Relaxed structures: PbTiCl6

Sheets with different numbers of (0001) layers were taken from layered PbTiCl6, stacked as in the bulk. Indices refer to the conventional cell of the ordered crystal (R3). Each sheet stands free in vacuum, and its atoms and in-plane lattice relaxed.

PbTiCl6 (R3), relaxed in PBE+D3(BJ) (GPAW):
{"group": "R3", "cell": {"a": 6.779, "c": 16.406}, "sites": [["Cl", "9b", 0.0285, 0.4121, 0.9141], ["Cl", "9b", 0.0707, 0.7044, 0.7472], ["Pb", "3a", 0, 0, 0.8502], ["Ti", "3a", 0, 0, 0.1658]]}

A sheet of PbTiCl6 (R3), 1 layer, relaxed in PBE+D3(BJ) (GPAW):
8
Lattice="6.7639 0 0 -3.3819 5.8577 0 0 0 15.739" pbc="T T F"
Cl 2.659 0.181 6.472
Cl 5.277 2.212 6.472
Cl 2.209 3.464 6.472
Pb 0 0 7.609
Ti 3.382 1.953 7.85
Cl 4.495 0.394 9.245
Cl 1.475 1.768 9.245
Cl 4.175 3.696 9.245

A sheet of PbTiCl6 (R3), 2 layers, relaxed in PBE+D3(BJ) (GPAW):
16
Lattice="6.7399 0 0 -3.3699 5.8369 0 0 0 21.2245" pbc="T T F"
Cl 2.209 0.407 6.393
Cl 5.283 1.709 6.393
Cl 2.618 3.721 6.393
Ti 3.37 1.946 7.75
Pb 0 0 8.137
Cl 4.05 0.17 9.153
Cl 1.492 2.245 9.153
Cl 4.568 3.422 9.153
Cl -0.599 2.063 12.013
Cl 1.883 4.286 12.013
Cl -1.283 5.324 12.013
Pb 3.37 1.946 12.924
Ti 0 3.891 13.379
Cl 1.247 2.422 14.745
Cl -1.896 3.546 14.745
Cl 0.649 5.705 14.745
